Relaxed structures: PtS

In PtS, a fraction x of the Pt atoms was replaced by Pd. Every composition used one cell of 8 atoms with 4 of these sites, and the atoms and the lattice relaxed.

PtS (P42/mmc), relaxed in TM (VASP):
{"group": "P4_2/mmc", "cell": {"a": 3.463, "c": 6.138}, "sites": [["Pt", "2c", 0, 0.5, 0], ["S", "2e", 0, 0, 0.25]]}

PdPt3S4 (Fmmm), relaxed in PBEsol (VASP):
{"group": "Fmmm", "cell": {"a": 6.936, "b": 6.954, "c": 12.157}, "sites": [["Pd", "4a", 0, 0, 0], ["Pt", "4b", 0, 0, 0.5], ["Pt", "8f", 0.25, 0.25, 0.25], ["S", "16n", 0.2496, 0, 0.3745]]}

PdPt3S4 (Fmmm), relaxed in TM (VASP):
{"group": "Fmmm", "cell": {"a": 6.913, "b": 6.926, "c": 12.319}, "sites": [["Pd", "4a", 0, 0, 0], ["Pt", "4b", 0, 0, 0.5], ["Pt", "8f", 0.25, 0.25, 0.25], ["S", "16n", 0.2494, 0, 0.3744]]}

PdPtS2 (I4122), relaxed in PBEsol (VASP):
{"group": "I4_122", "cell": {"a": 4.91, "c": 12.169}, "sites": [["Pd", "4a", 0, 0, 0], ["Pt", "4b", 0, 0, 0.5], ["S", "8f", 0.2492, 0.75, 0.625]]}

PdPtS2 (I4122), relaxed in LDA (GPAW):
{"group": "I4_122", "cell": {"a": 4.86, "c": 12.117}, "sites": [["Pd", "4a", 0, 0, 0], ["Pt", "4b", 0, 0, 0.5], ["S", "8f", 0.2495, 0.75, 0.625]]}

PdPtS2 (I4122), relaxed in TM (VASP):
{"group": "I4_122", "cell": {"a": 4.888, "c": 12.357}, "sites": [["Pd", "4a", 0, 0, 0], ["Pt", "4b", 0, 0, 0.5], ["S", "8f", 0.2488, 0.75, 0.625]]}

PdPtS2 (I4122), relaxed in WC (SIESTA):
{"group": "I4_122", "cell": {"a": 4.904, "c": 12.339}, "sites": [["Pd", "4a", 0, 0, 0], ["Pt", "4b", 0, 0, 0.5], ["S", "8f", 0.2493, 0.75, 0.625]]}

Pd3PtS4 (Fmmm), relaxed in PBEsol (VASP):
{"group": "Fmmm", "cell": {"a": 6.934, "b": 6.953, "c": 12.184}, "sites": [["Pd", "4b", 0, 0, 0.5], ["Pd", "8f", 0.25, 0.25, 0.25], ["Pt", "4a", 0, 0, 0], ["S", "16m", 0, 0.2496, 0.1245]]}

Pd3PtS4 (Fmmm), relaxed in TM (VASP):
{"group": "Fmmm", "cell": {"a": 6.906, "b": 6.916, "c": 12.387}, "sites": [["Pd", "4b", 0, 0, 0.5], ["Pd", "8f", 0.25, 0.25, 0.25], ["Pt", "4a", 0, 0, 0], ["S", "16m", 0, 0.2494, 0.1244]]}

PdS (P42/mmc), relaxed in LDA (GPAW):
{"group": "P4_2/mmc", "cell": {"a": 3.437, "c": 6.063}, "sites": [["Pd", "2c", 0, 0.5, 0], ["S", "2e", 0, 0, 0.25]]}

PdS (P42/mmc), relaxed in TM (VASP):
{"group": "P4_2/mmc", "cell": {"a": 3.454, "c": 6.208}, "sites": [["Pd", "2c", 0, 0.5, 0], ["S", "2e", 0, 0, 0.25]]}

PdS (P42/mmc), relaxed in WC (SIESTA):
{"group": "P4_2/mmc", "cell": {"a": 3.472, "c": 6.177}, "sites": [["Pd", "2c", 0, 0.5, 0], ["S", "2e", 0, 0, 0.25]]}
